Computed properties of IrPTe (Pmn21)

The starting structure is a calculated one from the Alexandria database (agm001038440).

How was it computed?
r2SCAN: meta-GGA DFT (VASP), gave the structure
HSE06: hybrid DFT (VASP), at the r2SCAN geometry
PBEsol: plane-wave DFT (VASP), relaxed for itself
PBEsol+SOC: plane-wave DFT (GPAW), at the r2SCAN geometry

Computing times, on virtual CPUs of a shared Intel Xeon server
Method | k-points | One run
r2SCAN (VASP) | 6×5×4 | not given
r2SCAN (GPAW) | 6×5×4 | 2.1 min on 2 CPUs
PBEsol (VASP) | 6×5×4 | not given
PBEsol+SOC (GPAW) | 6×5×4 | 2 min on 2 CPUs
TPSS (VASP) | 6×5×4 | not given
HSE06 (VASP) | 4×3×3 | not given
sX-LDA (VASP) | 4×3×3 | not given
One run is the wall time to compute the 6-atom cell from scratch, at fixed geometry with those k-points, plus any analysis of its bands, orbitals and charges, which differs between methods. Semilocal runs correct the energies, forces and stresses of HSE06 (VASP) and sX-LDA (VASP) for a coarse k-mesh, and a single run's time leaves them out.

The formation energy's elemental references include orthorhombic P. The HSE06 k-mesh is coarse, which can put its gap about 0.1 eV off.

Where are the atoms?
The crystal is orthorhombic (Pmn21). Its primitive cell in fractional coordinates:
a, b, c = 3.853, 4.947, 6.07 Å; α, β, γ = 90°, 90°, 90°
P 0 0.0349 0.3642
P 0.5 0.9651 0.8642
Te 0 0.4512 0.6128
Te 0.5 0.5488 0.1128
Ir 0 0.2158 0.9994
Ir 0.5 0.7842 0.4994

What is known of its stability?
At 0 K, PBEsol finds no imaginary vibration at the zone centre.

What does the calculation predict?
Band gap (eV): r2SCAN gives 0.49, HSE06 gives 0.96, PBEsol gives 0.29, PBEsol+SOC gives 0.04
Formation energy (eV/atom): r2SCAN gives −0.550, PBEsol gives −0.503
Volume per atom (Å³): r2SCAN gives 19.28, PBEsol gives 18.96
Mean static permittivity: PBEsol gives 23.4
Bulk modulus (GPa): PBEsol gives 164
Harmonic-mean electron mass (m_e): r2SCAN gives 0.463, HSE06 gives 0.478
Harmonic-mean hole mass (m_e): r2SCAN gives 0.27, HSE06 gives 0.26
Long-wavelength refractive index: PBEsol gives 4.30

In r2SCAN the gap is indirect; the valence edge is mainly Te p and P p; the conduction edge is mainly Ir d.